Relaxed structures: InNiO3

In InNiO3, a fraction x of the In atoms was replaced by Ti. Every composition used one cell of 10 atoms with 2 of these sites, and the atoms and the lattice relaxed.

TiInNi2O6 (R3), spin-polarized, relaxed in PBEsol (VASP):
{"group": "R3", "cell": {"a": 5.075, "c": 13.725}, "sites": [["In", "3a", 0, 0, 0.2906], ["Ni", "3a", 0, 0, 0.0003], ["Ni", "3a", 0, 0, 0.4984], ["O", "9b", 0.0183, 0.3479, 0.0733], ["O", "9b", 0.0613, 0.6985, 0.567], ["Ti", "3a", 0, 0, 0.796]]}

TiNiO3 (R3c), spin-polarized, not the ground state, relaxed in r2SCAN (VASP):
{"group": "R3c", "cell": {"a": 5.011, "c": 13.814}, "sites": [["Ni", "6a", 0, 0, 0.0023], ["O", "18b", 0.0135, 0.368, 0.0682], ["Ti", "6a", 0, 0, 0.2964]]}
